Relaxed structures: B6P5As

Shear strain was applied to B6P5As between [001] and [010]. The strain is the decrease of the right angle between them, in hundredths of a radian. Indices refer to the conventional cell of the ordered crystal (Cm). On the cubic axes of the simpler crystal in which P and As aren't told apart, [001] is of the type <211> and [010] is of the type <110>. Only the atoms relaxed in the strained cells.

B6P5As (Cm), +1.12% shear strain between [001] and [010], relaxed in r2SCAN (VASP):
12
Lattice="0.0181 3.2347 0 -5.6034 -0.0314 -0.0002 2.7906 -1.6017 7.9238" pbc="T T T"
B -5.597 -0.03 0.008
P 0.006 -0.001 1.962
P -2.799 1.601 1.965
B -3.733 -0.019 2.643
B -0.928 1.614 2.57
P -3.732 -0.022 4.632
As -0.93 1.608 4.625
B -1.925 -0.01 5.328
B 0.996 1.625 5.309
P -1.879 -0.012 7.273
P 0.951 1.622 7.274
B -0.008 0.002 7.914

B6P5As (Cm), +1.12% shear strain between [001] and [010], relaxed in PBEsol (VASP):
12
Lattice="0.0181 3.2258 0 -5.5906 -0.0313 0.0028 2.7801 -1.5973 7.9033" pbc="T T T"
B -5.584 -0.03 0.011
P 0.005 -0.002 1.958
P -2.795 1.596 1.961
B -3.726 -0.019 2.639
B -0.927 1.61 2.563
P -3.726 -0.022 4.622
As -0.93 1.603 4.614
B -1.925 -0.01 5.318
B 0.993 1.621 5.297
P -1.879 -0.013 7.258
P 0.945 1.617 7.257
B -0.012 0.002 7.894

B6P5As (Cm), +2.25% shear strain between [001] and [010], relaxed in r2SCAN (VASP):
12
Lattice="0.0364 3.2347 0 -5.6034 -0.063 -0.0002 2.7815 -1.5859 7.9238" pbc="T T T"
B -5.597 -0.06 0.008
P 0.006 -0.003 1.962
P -2.79 1.584 1.965
B -3.734 -0.039 2.643
B -0.919 1.61 2.57
P -3.731 -0.043 4.632
As -0.921 1.599 4.625
B -1.925 -0.02 5.328
B 1.005 1.633 5.309
P -1.879 -0.024 7.273
P 0.96 1.626 7.273
B -0.008 0.003 7.914

B6P5As (Cm), +2.25% shear strain between [001] and [010], relaxed in PBEsol (VASP):
12
Lattice="0.0363 3.2258 0 -5.5906 -0.0629 0.0028 2.771 -1.5815 7.9033" pbc="T T T"
B -5.584 -0.06 0.011
P 0.005 -0.003 1.958
P -2.785 1.579 1.961
B -3.726 -0.038 2.639
B -0.918 1.607 2.563
P -3.726 -0.044 4.622
As -0.921 1.594 4.614
B -1.925 -0.019 5.318
B 1.002 1.63 5.297
P -1.879 -0.025 7.258
P 0.954 1.621 7.257
B -0.012 0.004 7.894

B6P5As (Cm), +3.38% shear strain between [001] and [010], relaxed in r2SCAN (VASP):
12
Lattice="0.0547 3.2347 0 -5.6034 -0.0947 -0.0002 2.7723 -1.5701 7.9238" pbc="T T T"
B -5.597 -0.091 0.008
P 0.006 -0.004 1.962
P -2.78 1.567 1.965
B -3.734 -0.058 2.643
B -0.91 1.607 2.57
P -3.731 -0.065 4.632
As -0.912 1.59 4.625
B -1.925 -0.03 5.328
B 1.014 1.641 5.309
P -1.879 -0.037 7.273
P 0.969 1.63 7.273
B -0.008 0.005 7.914

B6P5As (Cm), +3.38% shear strain between [001] and [010], relaxed in PBEsol (VASP):
12
Lattice="0.0545 3.2258 0 -5.5906 -0.0944 0.0028 2.7619 -1.5657 7.9033" pbc="T T T"
B -5.584 -0.09 0.011
P 0.006 -0.005 1.958
P -2.776 1.562 1.961
B -3.727 -0.057 2.639
B -0.909 1.603 2.563
P -3.726 -0.066 4.622
As -0.912 1.584 4.614
B -1.925 -0.029 5.318
B 1.011 1.638 5.297
P -1.879 -0.038 7.258
P 0.964 1.625 7.257
B -0.013 0.006 7.894
